Li2SrSnO4 (C2/m)

Li2SrSnO4 was derived from Li2PbGeO4 (C2/m; itself made from LiGaO2 by substitution) by replacing Ge by Sn, then replacing Pb by Sr.

Structure relaxed by PBEsol in a DFT program. Also run on that structure: the hybrid HSE06 and r2SCAN. Relaxed separately: the machine-learned potential SevenNet-0.

Computing times, on virtual CPUs of a shared Intel Xeon (Granite Rapids) server
Method | k-points | One run
PBEsol | 9×9×5 | 20 s on 1 CPU
r2SCAN | 9×9×5 | 3.4 min on 1 CPU
HSE06 | 5×5×3 | 3.1 min on 1 CPU
SevenNet-0 | n/a | under 1 s on 1 CPU
One run is the wall time to compute the 8-atom cell from scratch, at fixed geometry with those k-points, plus any analysis of its bands, orbitals and charges, which differs between methods.

An atom moved by 1.0 Å as the cell relaxed, so its bonds may not be those that it was built with. The cell's proportions changed by 53% as it relaxed. A machine-learned potential finds that this structure, once disturbed, distorts and gains at least 53 meV per atom.

Property | Method and value
Band gap (eV) | PBEsol gives 2.40, HSE06 gives 4.03, r2SCAN gives 3.02
Formation energy (eV/atom) | PBEsol gives −2.088, SevenNet-0 gives −2.055
Volume per atom (Å³) | PBEsol gives 12.57, SevenNet-0 gives 13.20
Harmonic-mean electron mass (m_e) | PBEsol gives 0.363
Highest TO phonon at Γ (cm⁻¹) | PBEsol gives 566, SevenNet-0 gives 540

In PBEsol the gap is indirect; the valence edge is mainly O p; the conduction edge is mainly Sn s and O s.

At 0 K, PBEsol finds it unstable against strain.

The crystal is monoclinic (C2/m). Its primitive cell in POSCAR format:
Li2SrSnO4
1.0
5.1243 -1.5936 0.1187
5.1243 1.5936 0.1187
-0.6957 0 6.1407
Li O Sn Sr
2 4 1 1
Direct
0.7221 0.7221 0.6812
0.2779 0.2779 0.3188
0.8834 0.8834 0.2143
0.1166 0.1166 0.7857
0.3831 0.3831 0.6136
0.6169 0.6169 0.3864
0 0 0.5
0.5 0.5 0

Sr has 6 O at 2.45 to 2.57 Å; Li has 5 O at 2.03 to 2.36 Å; Sn has 6 O at 2.04 to 2.15 Å.